Relaxed structures: V2H

In V2H, every V atom was replaced by Mo or Ta. Each began in the structure of V2H, and the atoms and the lattice relaxed within its symmetry.

V2H (I41/amd), relaxed in PBEsol (our DFT code):
{"group": "I4_1/amd", "origin": 2, "cell": {"a": 5.825, "c": 6.59}, "sites": [["H", "8c", 0, 0, 0], ["V", "16h", 0, 0.0019, 0.7308]]}

V2H (I41/amd), relaxed in LDA (GPAW):
{"group": "I4_1/amd", "origin": 2, "cell": {"a": 5.774, "c": 6.538}, "sites": [["H", "8c", 0, 0, 0], ["V", "16h", 0, 0.0015, 0.7303]]}

V2H (I41/amd), relaxed in SG4 (VASP):
{"group": "I4_1/amd", "origin": 2, "cell": {"a": 5.832, "c": 6.607}, "sites": [["H", "8c", 0, 0, 0], ["V", "16h", 0, 0.0022, 0.731]]}

V2H (I41/amd), relaxed in HSE06 (our DFT code):
{"group": "I4_1/amd", "origin": 2, "cell": {"a": 5.828, "c": 6.593}, "sites": [["H", "8c", 0, 0, 0], ["V", "16h", 0, 0.0017, 0.7328]]}

Mo2H (I41/amd), relaxed in LDA (GPAW):
{"group": "I4_1/amd", "origin": 2, "cell": {"a": 6.054, "c": 7.039}, "sites": [["H", "8c", 0, 0, 0], ["Mo", "16h", 0, 0.0136, 0.7185]]}

Mo2H (I41/amd), relaxed in SG4 (VASP):
{"group": "I4_1/amd", "origin": 2, "cell": {"a": 6.101, "c": 7.093}, "sites": [["H", "8c", 0, 0, 0], ["Mo", "16h", 0, 0.0135, 0.7189]]}

Mo2H (I41/amd), relaxed in r2SCAN (our DFT code):
{"group": "I4_1/amd", "origin": 2, "cell": {"a": 6.146, "c": 7.123}, "sites": [["H", "8c", 0, 0, 0], ["Mo", "16h", 0, 0.0099, 0.7195]]}

Mo2H (I41/amd), relaxed in HSE06 (our DFT code):
{"group": "I4_1/amd", "origin": 2, "cell": {"a": 6.131, "c": 7.069}, "sites": [["H", "8c", 0, 0, 0], ["Mo", "16h", 0, 0.0067, 0.7196]]}

Ta2H (I41/amd), unstable to distortion according to a learned potential, relaxed in PBEsol (our DFT code):
{"group": "I4_1/amd", "origin": 2, "cell": {"a": 6.434, "c": 7.232}, "sites": [["H", "8c", 0, 0, 0], ["Ta", "16h", 0, 0.002, 0.7355]]}

Ta2H (I41/amd), unstable to distortion according to a learned potential, relaxed in SG4 (VASP):
{"group": "I4_1/amd", "origin": 2, "cell": {"a": 6.438, "c": 7.248}, "sites": [["H", "8c", 0, 0, 0], ["Ta", "16h", 0, 0.0023, 0.7355]]}

Ta2H (I41/amd), unstable to distortion according to a learned potential, relaxed in r2SCAN (our DFT code):
{"group": "I4_1/amd", "origin": 2, "cell": {"a": 6.469, "c": 7.272}, "sites": [["H", "8c", 0, 0, 0], ["Ta", "16h", 0, 0.0019, 0.7359]]}

Ta2H (I41/amd), unstable to distortion according to a learned potential, relaxed in HSE06 (our DFT code):
{"group": "I4_1/amd", "origin": 2, "cell": {"a": 6.479, "c": 7.245}, "sites": [["H", "8c", 0, 0, 0], ["Ta", "16h", 0, 0.0018, 0.7363]]}

Mo2H (I41/amd), held on the lattice of V2H, relaxed in PBEsol (our DFT code):
{"group": "I4_1/amd", "origin": 2, "cell": {"a": 5.825, "c": 6.59}, "sites": [["H", "8c", 0, 0, 0], ["Mo", "16h", 0, 0.0165, 0.72]]}

Mo2H (I41/amd), held on the lattice of V2H, relaxed in SG4 (VASP):
{"group": "I4_1/amd", "origin": 2, "cell": {"a": 5.832, "c": 6.607}, "sites": [["H", "8c", 0, 0, 0], ["Mo", "16h", 0, 0.0165, 0.7202]]}

Mo2H (I41/amd), held on the lattice of V2H, relaxed in r2SCAN (our DFT code):
{"group": "I4_1/amd", "origin": 2, "cell": {"a": 5.859, "c": 6.637}, "sites": [["H", "8c", 0, 0, 0], ["Mo", "16h", 0, 0.0144, 0.7213]]}

Mo2H (I41/amd), held on the lattice of V2H, relaxed in HSE06 (our DFT code):
{"group": "I4_1/amd", "origin": 2, "cell": {"a": 5.828, "c": 6.592}, "sites": [["H", "8c", 0, 0, 0], ["Mo", "16h", 0, 0.012, 0.7225]]}
